Magnetic moments of Ca5Ni17Ge8 (Amm2)

The starting structure is Materials Project mp-1193893.

VASP relaxed the atoms and the lattice in PBE, with PBE PAW potentials (Ca_pv, Ni_pv, Ge_d), a 520 eV cutoff, Gaussian smearing of 0.1 eV and 7×3×3 k-points along the computed cell's own vectors. The spins are collinear and spin–orbit coupling is left out, so no moment has an orbital part. An atom's moment is the part within a sphere round it, so the atoms' moments needn't add up to the cell's.

Computing times, on virtual CPUs of a shared Intel Xeon server
Method | k-points | Work | Runs | Total CPU time
PBE (VASP) | 7×3×3 | 1 cell of 30 atoms, relaxed | 2 | 7.1 h
A total includes any relaxation, mostly from another method's geometry, and further runs for band edges, spin states, other properties or references, whose cells and meshes can differ.

The PBE formation energy is against the pure elements, each relaxed by the same method, and has no fitted corrections. In a test on known compounds, such values lay typically 0.05 eV per atom from measured enthalpies, and over 0.18 in one case of ten. It doesn't show whether the crystal is stable against other compounds.

The crystal is orthorhombic (Amm2). Its 30-atom cell in JSON:
{"lattice_angstrom": [[4.0292, 0.0, 0.0], [0.0, 12.6125, 4.4747], [0.0, -12.6125, 4.4747]], "species": ["Ca", "Ca", "Ca", "Ca", "Ca", "Ni", "Ni", "Ni", "Ni", "Ni", "Ni", "Ni", "Ni", "Ni", "Ni", "Ni", "Ni", "Ni", "Ni", "Ni", "Ni", "Ni", "Ge", "Ge", "Ge", "Ge", "Ge", "Ge", "Ge", "Ge"], "fractional": [[0.0, 0.608, 0.819], [0.0, 0.819, 0.608], [0.5, 0.7894, 0.1785], [0.5, 0.1785, 0.7894], [0.5, 0.2184, 0.2184], [0.0, 0.0469, 0.379], [0.0, 0.379, 0.0469], [0.0, 0.2744, 0.6717], [0.0, 0.6717, 0.2744], [0.0, 0.2798, 0.4487], [0.0, 0.4487, 0.2798], [0.5, 0.884, 0.0118], [0.5, 0.0118, 0.884], [0.5, 0.0877, 0.3115], [0.5, 0.3115, 0.0877], [0.5, 0.0871, 0.5144], [0.5, 0.5144, 0.0871], [0.5, 0.4441, 0.8465], [0.5, 0.8465, 0.4441], [0.5, 0.4742, 0.572], [0.5, 0.572, 0.4742], [0.0, 0.9276, 0.9276], [0.0, 0.9878, 0.157], [0.0, 0.157, 0.9878], [0.0, 0.9626, 0.4827], [0.0, 0.4827, 0.9626], [0.5, 0.3173, 0.5931], [0.5, 0.5931, 0.3173], [0.0, 0.4824, 0.4824], [0.5, 0.7588, 0.7588]]}

Spin moments in μB, in the same order of atoms:
PBE: 0.00 0.00 0.00 0.00 0.00 0.00 0.00 0.00 0.00 0.00 0.00 0.00 0.00 0.00 0.00 0.00 0.00 0.00 0.00 0.00 0.00 0.00 0.00 0.00 0.00 0.00 0.00 0.00 0.00 0.00

Net spin moment of the 30-atom cell: PBE gives 0.00 μB
Formation energy: PBE gives −0.434 eV/atom
Volume: PBE gives 15.16 Å³ per atom

In PBE the state given has no atom with a moment of 0.1 μB or more, and no gap or one of under 0.1 eV. Its spins started with sizes of 1.5 μB on Ni. The crystal was relaxed from a start with parallel spins. No antiparallel start was tried, and one might keep its moments. The relaxation kept the symmetry of the atoms and their starting spins. Any distortions of under 0.02 Å were then averaged out.

The measured lattice constant a is 4.0255 Å (Hlukhyy et al., 2012), while PBE gives 4.029 Å. The measured lattice constant c is 8.9861 Å (Hlukhyy et al., 2012), while PBE gives 8.949 Å. The measured lattice constant b is 25.226 Å (Hlukhyy et al., 2012), while PBE gives 25.225 Å.